Relaxed structures: PdTe

The amount of Bi in PdTe was varied, by putting it in place of one Te atom in cells of 30 and 12 atoms. In each cell the atoms and the lattice relaxed.

PdTe (R3m), relaxed in HSE06:
{"group": "R3m", "cell": {"a": 11.161, "c": 3.731}, "sites": [["Pd", "9b", 0.1701, 0.085, 0.9992], ["Te", "9b", 0.1083, 0.5541, 0.1766]]}

Bi substituting for Te in PdTe (R3m), 6.67% Bi, relaxed in r2SCAN:
30
Lattice="5.6391 -3.2557 6.3006 -0.0134 6.4511 6.2812 -5.5935 -3.2139 6.2812" pbc="T T T"
Pd 0.006 -1.653 3.81
Pd -1.42 0.82 3.757
Pd 1.434 0.821 3.81
Te -1.938 -1.052 5.741
Te 1.924 -1.111 5.682
Te -0.058 2.205 5.741
Pd -4.189 -2.377 6.223
Pd -0.036 4.817 6.223
Pd 4.209 -2.43 6.304
Pd 0.017 -1.644 7.524
Pd 1.433 0.807 7.524
Pd -1.429 0.825 7.591
Te -1.888 -1.123 9.48
Te 1.929 -1.114 9.463
Te 0.029 2.196 9.48
Te -0.026 -4.261 10.699
Te -3.69 2.131 10.737
Te 3.677 2.153 10.699
Pd 0.027 -1.642 11.306
Pd -1.419 0.819 11.318
Pd 1.435 0.798 11.306
Te -1.867 -1.123 13.248
Te 0.039 2.178 13.248
Te 1.93 -1.114 13.251
Te 0.081 -4.313 14.513
Bi -3.675 2.122 14.457
Te 3.776 2.086 14.513
Pd -1.352 0.781 15.05
Pd 0.053 -1.685 15.097
Pd 1.486 0.797 15.097

Bi substituting for Te in PdTe (R3m), 6.67% Bi, relaxed in PBEsol:
30
Lattice="5.5689 -3.2152 6.2458 -0.0089 6.3678 6.2211 -5.5192 -3.1762 6.2211" pbc="T T T"
Pd -1.413 0.816 3.717
Pd -0.001 -1.634 3.794
Pd 1.415 0.818 3.794
Te 1.913 -1.104 5.63
Te -1.919 -1.035 5.679
Te -0.063 2.179 5.679
Pd -4.134 -2.341 6.157
Pd -0.039 4.751 6.157
Pd 4.147 -2.394 6.26
Pd 0.018 -1.633 7.454
Pd -1.411 0.815 7.534
Pd 1.423 0.801 7.454
Te -1.865 -1.122 9.39
Te 1.914 -1.105 9.369
Te 0.039 2.176 9.39
Te -0.021 -4.203 10.598
Te -3.627 2.094 10.624
Te 3.629 2.12 10.598
Pd 0.033 -1.632 11.206
Pd -1.398 0.807 11.217
Pd 1.43 0.787 11.206
Te -1.839 -1.123 13.12
Te 1.921 -1.109 13.124
Te 0.053 2.154 13.12
Bi -3.612 2.085 14.313
Te 0.096 -4.253 14.378
Te 3.731 2.044 14.378
Pd -1.325 0.765 14.911
Pd 0.059 -1.678 14.963
Pd 1.482 0.788 14.963

Bi substituting for Te in PdTe (R3m), 6.67% Bi, relaxed in HSE06:
30
Lattice="5.6273 -3.2489 6.2451 -0.014 6.425 6.2198 -5.5712 -3.2004 6.2198" pbc="T T T"
Pd -1.419 0.819 3.72
Pd 0.01 -1.653 3.789
Pd 1.436 0.818 3.789
Te 1.916 -1.106 5.63
Te -1.927 -1.033 5.692
Te -0.069 2.186 5.692
Pd -4.169 -2.361 6.147
Pd -0.04 4.791 6.147
Pd 4.198 -2.424 6.264
Pd 0.021 -1.645 7.456
Pd -1.426 0.823 7.535
Pd 1.435 0.804 7.456
Te -1.87 -1.117 9.391
Te 1.922 -1.11 9.367
Te 0.032 2.178 9.391
Te -0.046 -4.258 10.588
Te -3.678 2.123 10.628
Te 3.665 2.169 10.588
Pd 0.036 -1.644 11.196
Pd -1.41 0.814 11.228
Pd 1.442 0.791 11.196
Te -1.833 -1.137 13.119
Te 1.92 -1.109 13.12
Te 0.069 2.156 13.119
Bi -3.665 2.116 14.306
Te 0.103 -4.315 14.377
Te 3.789 2.068 14.377
Pd -1.344 0.776 14.885
Pd 0.062 -1.688 14.968
Pd 1.493 0.791 14.968

Bi substituting for Te in PdTe (R3m), 16.7% Bi, relaxed in r2SCAN:
12
Lattice="-5.6681 3.2725 -2.5664 0.031 -6.4425 -2.5012 -5.5948 -3.1944 2.5012" pbc="T T T"
Bi -3.686 -4.296 -3.15
Te -7.457 -4.301 -3.14
Te -5.568 -1.028 -3.14
Pd -9.78 -5.542 -2.643
Pd -5.654 1.604 -2.643
Pd -1.356 -5.641 -2.431
Pd -7.055 -2.351 -1.334
Pd -5.625 -4.807 -1.235
Pd -4.213 -2.362 -1.235
Te -3.682 -4.299 0.62
Te -7.602 -4.194 0.679
Te -5.733 -0.957 0.679

Bi substituting for Te in PdTe (R3m), 16.7% Bi, relaxed in PBEsol:
12
Lattice="-5.6071 3.2373 -2.5454 0.0257 -6.371 -2.4671 -5.5303 -3.1632 2.4671" pbc="T T T"
Te -7.377 -4.277 -3.113
Bi -3.642 -4.253 -3.119
Te -5.489 -1.007 -3.113
Pd -9.674 -5.473 -2.636
Pd -5.602 1.581 -2.636
Pd -1.347 -5.578 -2.384
Pd -6.989 -2.321 -1.326
Pd -5.576 -4.76 -1.202
Pd -4.17 -2.326 -1.202
Te -3.628 -4.262 0.6
Te -7.525 -4.148 0.662
Te -5.675 -0.943 0.662

Bi substituting for Te in PdTe (R3m), 16.7% Bi, relaxed in HSE06:
12
Lattice="-5.6596 3.2675 -2.5583 0.0323 -6.4142 -2.4726 -5.571 -3.1791 2.4726" pbc="T T T"
Te -7.415 -4.279 -3.121
Bi -3.681 -4.27 -3.138
Te -5.54 -1.032 -3.121
Pd -9.744 -5.502 -2.647
Pd -5.646 1.597 -2.647
Pd -1.352 -5.615 -2.386
Pd -7.039 -2.332 -1.333
Pd -5.608 -4.786 -1.218
Pd -4.198 -2.344 -1.218
Te -3.67 -4.277 0.599
Te -7.583 -4.147 0.667
Te -5.739 -0.952 0.667
